Relaxed structures: NaCrSSe

In NaCrSSe, every Na atom was replaced by Li, K or Ag. Each began in the structure of NaCrSSe, and the atoms and the lattice relaxed within its symmetry.

NaCrSSe (R3m), spin-polarized, relaxed in PBE (VASP):
{"group": "R3m", "cell": {"a": 3.679, "c": 20.011}, "sites": [["Cr", "3a", 0, 0, 0.9954], ["Na", "3a", 0, 0, 0.5055], ["S", "3a", 0, 0, 0.2668], ["Se", "3a", 0, 0, 0.7323]]}

AgCrSSe (R3m), spin-polarized, unstable to distortion according to a learned potential, relaxed in PBE (VASP):
{"group": "R3m", "cell": {"a": 3.622, "c": 19.81}, "sites": [["Ag", "3a", 0, 0, 0.5048], ["Cr", "3a", 0, 0, 0.9952], ["S", "3a", 0, 0, 0.2646], ["Se", "3a", 0, 0, 0.7354]]}

AgCrSSe (R3m), held on the lattice of NaCrSSe, spin-polarized, relaxed in PBE (VASP):
{"group": "R3m", "cell": {"a": 3.679, "c": 20.011}, "sites": [["Ag", "3a", 0, 0, 0.505], ["Cr", "3a", 0, 0, 0.9953], ["S", "3a", 0, 0, 0.2654], ["Se", "3a", 0, 0, 0.7344]]}
